Ta3WNi2 (Fmm2)

Ta3WNi2 was modelled from W2Co (I4/mcm) by replacing Co by Ni, then replacing 75% of the W by Ta in an ordered pattern.

Method
We optimised the atoms and lattice with plane-wave r2SCAN, keeping the symmetry. For comparison we relaxed it with the hybrid HSE06, PBEsol and the machine-learned potential MACE-MPA-0.

Computing times, on virtual CPUs of a shared AMD EPYC server
Method | k-points | One run
r2SCAN | 9×9×9 | 1.7 min on 1 CPU
PBEsol | 9×9×9 | 66 s on 1 CPU
HSE06 | 7×7×7 | 72 s on 4 CPUs
MACE-MPA-0 | n/a | under 1 s on 1 CPU
PBEsol+DMFT (w2dynamics) | 10×10×10 | not given
One run is the wall time to compute the 6-atom cell from scratch, at fixed geometry with those k-points, plus any analysis of its bands, orbitals and charges, which differs between methods. DMFT's k-points and times are for primitive cells, which can have fewer atoms, and one run covers its bands and all the iterations of its loop.

The properties listed below are for a state with no moment on Ni. HSE06 tends to make a metal's bands too wide and its moments too large, so a GGA is often nearer to measurement. The density of states is a broadened average over interpolated bands, and can be 20% or more from the value at the Fermi level itself.

Structure
data_Ta3WNi2
_symmetry_space_group_name_H-M 'Fmm2'
_symmetry_Int_Tables_number 42
_cell_length_a 4.795
_cell_length_b 8.717
_cell_length_c 8.649
_cell_angle_alpha 90
_cell_angle_beta 90
_cell_angle_gamma 90
loop_
_atom_site_label
_atom_site_fract_x
_atom_site_fract_y
_atom_site_fract_z
Ni1 0.25 0.25 0.2497
W1 0 0 0.1578
Ta1 0 0 0.8409
Ta2 0 0.3408 0.001

Properties
Formation energy (eV/atom): r2SCAN gives −0.171, HSE06 gives −0.125, PBEsol gives −0.185, MACE-MPA-0 gives −0.178
Volume per atom (Å³): r2SCAN gives 15.06, HSE06 gives 15.04, PBEsol gives 14.85, MACE-MPA-0 gives 15.24
Bulk modulus (GPa): PBEsol gives 252, MACE-MPA-0 gives 255
Density of states within 0.4 eV of E_F (states/eV per atom): r2SCAN gives 0.80, HSE06 gives 0.61, PBEsol gives 0.88
Shear modulus (GPa): PBEsol gives 117, MACE-MPA-0 gives 70
Debye temperature from elasticity (K): PBEsol gives 370, MACE-MPA-0 gives 290

It has no band gap in r2SCAN, and the states at the Fermi level are mainly Ta d and Ni d. It has none in HSE06 either. Dynamical mean-field theory (PBEsol+DMFT in w2dynamics; U = 8.5 eV and J = 0.93 eV on Ni d) describes the paramagnet at 600 K. Such results depend on U and J. The paramagnet is a Fermi liquid. It has a mass enhancement of 1.1 and no large unscreened d moment.

Stability
At 0 K, r2SCAN finds no imaginary vibration at the zone centre. Its r2SCAN energy of mixing from W2Ni and Ta2Ni in the I4/mcm structure is −13 meV/atom.